Relaxed structures: GaAlP2

Films of GaAlP2 with (110) faces were cut to different thicknesses. Each has the bulk's composition, and bare surfaces. The in-plane lattice was held at the bulk's, and all atoms relaxed.

The (110) surface of GaAlP2 (I-42d), 3.9 Å film, relaxed in PBEsol:
8
Lattice="6.6826 0 0 -2.2294 6.2997 0 0 0 14.9364" pbc="T T F"
P 5.397 0.916 6.295
P 0.926 4.062 6.324
Ga -0.955 3.024 7.202
Al 1.311 6.173 7.24
Ga 2.386 3.024 7.734
Al -2.031 6.173 7.696
P 2.055 0.916 8.641
P 4.267 4.062 8.612

The (110) surface of GaAlP2 (I-42d), 5.8 Å film, relaxed in PBEsol:
12
Lattice="6.6826 0 0 -2.2294 6.2997 0 0 0 16.8651" pbc="T T F"
P 5.576 0.786 6.306
P 1.121 3.926 6.302
Ga -0.944 3.03 6.859
Al 1.277 6.181 6.87
Al 6.481 0.143 8.433
P 2.065 0.896 8.439
Ga 2.04 3.281 8.433
P 4.298 4.054 8.426
Al -0.947 3.034 9.995
Ga 1.281 6.179 10.007
P 5.572 0.781 10.56
P 1.126 3.933 10.563

The (110) surface of GaAlP2 (I-42d), 7.7 Å film, relaxed in PBEsol:
16
Lattice="6.6826 0 0 -2.2294 6.2997 0 0 0 18.7938" pbc="T T F"
P 5.575 0.791 6.287
P 1.123 3.921 6.297
Ga -0.901 3 6.966
Al 1.333 6.143 6.974
Al 6.561 0.086 8.309
Ga 2.116 3.228 8.325
P 2.115 0.864 8.482
P 4.347 4.016 8.485
P 5.461 0.866 10.309
P 1 4.014 10.312
Ga 3.231 0.078 10.469
Al 5.447 3.236 10.485
Al 2.447 2.993 11.82
Ga -2.016 6.15 11.828
P 2.238 0.771 12.497
P 4.461 3.941 12.507

The (110) surface of GaAlP2 (I-42d), 9.6 Å film, relaxed in PBEsol:
20
Lattice="6.6826 0 0 -2.2294 6.2997 0 0 0 20.7226" pbc="T T F"
P 5.609 0.766 6.301
P 1.156 3.899 6.319
Ga -0.877 2.982 6.939
Al 1.356 6.128 6.955
Al 6.572 0.078 8.348
P 2.124 0.86 8.443
Ga 2.124 3.224 8.377
P 4.352 4.01 8.431
Ga 3.261 0.057 10.361
P 5.505 0.83 10.352
Al 5.483 3.21 10.361
P 1.051 3.983 10.371
Ga 6.579 0.073 12.345
P 2.124 0.861 12.28
P 4.351 4.009 12.292
Al 2.116 3.228 12.374
Ga -0.877 2.982 13.784
Al 1.355 6.127 13.768
P 5.619 0.759 14.403
P 1.146 3.906 14.421
